Computed properties of RbNa2AgO2 (Pnnm)

This crystal was derived from RbNa2AuO2 (Pnnm) by replacing Au by Ag.

How was it computed?
Structure relaxed by HSE06 in our DFT code. Also run on that structure: mBJ (VASP). Relaxed separately: r2SCAN (our DFT code) and the machine-learned potential MACE-MPA-0.

Computing times, on virtual CPUs of a shared AMD EPYC server
Method | k-points | One run
HSE06 (our DFT code) | 5×3×7 | 48 s on 4 CPUs
r2SCAN (our DFT code) | 5×3×7 | 42 s on 1 CPU
mBJ (VASP) | 5×3×7 | not given
r2SCAN0 (VASP) | 3×2×4 | not given
MACE-MPA-0 | n/a | under 1 s on 1 CPU
One run is the wall time to compute the 12-atom cell from scratch, at fixed geometry with those k-points, plus any analysis of its bands, orbitals and charges, which differs between methods.

Where are the atoms?
The crystal is orthorhombic (Pnnm). Its primitive cell in extended XYZ format, in Å:
12
Lattice="5.6373 0 0 0 10.2433 0 0 0 3.9908" pbc="T T T"
O 1.268 6.697 0
O 4.369 3.547 0
O 4.087 8.668 1.995
O 1.55 1.575 1.995
Na 2.443 2.34 0
Na 3.194 7.903 0
Na 5.262 2.781 1.995
Na 0.376 7.462 1.995
Rb 0 0 0
Rb 2.819 5.122 1.995
Ag 0 5.122 0
Ag 2.819 0 1.995

What does the calculation predict?
Band gap (eV): HSE06 gives 3.10, r2SCAN gives 2.22, mBJ gives 3.37
Formation energy (eV/atom): HSE06 gives −0.959, r2SCAN gives −1.103, MACE-MPA-0 gives −1.092
Volume per atom (Å³): HSE06 gives 19.20, r2SCAN gives 18.86, MACE-MPA-0 gives 20.07
Bulk modulus (GPa): MACE-MPA-0 gives 33
Harmonic-mean electron mass (m_e): r2SCAN gives 0.847, mBJ gives 0.992
Shear modulus (GPa): MACE-MPA-0 gives 15
Debye temperature from elasticity (K): MACE-MPA-0 gives 243

In HSE06 the gap is indirect. SCAN+rVV10 in the program VASP has no result, as its relaxation didn't settle in 14 steps.

What is known of its stability?
At 0 K, HSE06 finds no imaginary vibration at the zone centre.